LaAlY2Ag4 (P4/nmm)

This crystal was derived from LaYAg2 (Fm-3m) by making a 2 + 2 superlattice of La and Al (001) planes.

Method
The geometry is from r2SCAN (VASP, 450 eV cutoff) under symmetry constraints. Values from PBEsol (VASP) and the machine-learned potential PET-OMat-S follow a separate relaxation.

Computing times, on virtual CPUs of a shared Intel Xeon server
Method | k-points | One run
r2SCAN (VASP) | 6×6×2 | not given
r2SCAN (GPAW) | 6×6×2 | 37 min on 8 CPUs
PBEsol (VASP) | 6×6×2 | not given
mBEEF (VASP) | 6×6×2 | not given
PET-OMat-S | n/a | under 1 s on 1 CPU
One run is the wall time to compute the 16-atom cell from scratch, at fixed geometry with those k-points, plus any analysis of its bands, orbitals and charges, which differs between methods.

A machine-learned potential finds that this structure, once disturbed, distorts and gains at least 11 meV per atom. The density of states is a broadened average over interpolated bands, and can be 20% or more from the value at the Fermi level itself.

Structure
The crystal is tetragonal (P4/nmm). Its primitive cell in extended XYZ format, in Å:
16
Lattice="4.9598 0 0 0 4.9598 0 0 0 14.814" pbc="T T T"
Y 2.48 2.48 0.239
Y 2.48 2.48 6.897
Y 0 0 3.465
Y 0 0 11.621
Ag 2.48 0 1.852
Ag 2.48 0 9.259
Ag 0 2.48 5.112
Ag 0 2.48 13.406
Ag 0 2.48 1.852
Ag 0 2.48 9.259
Ag 2.48 0 5.112
Ag 2.48 0 13.406
Al 0 0 0.191
Al 2.48 2.48 3.513
La 0 0 7.432
La 2.48 2.48 11.086

Properties
Formation energy (eV/atom): r2SCAN gives −0.270, PBEsol gives −0.271, PET-OMat-S gives −0.279
Volume per atom (Å³): r2SCAN gives 22.78, PBEsol gives 21.90, PET-OMat-S gives 23.25
Density of states within 0.4 eV of E_F (states/eV per atom): r2SCAN gives 0.65, PBEsol gives 0.72

It has no band gap in r2SCAN.

Stability
At 0 K, PET-OMat-S finds it unstable, with imaginary vibration at the zone centre (down to 29i cm⁻¹).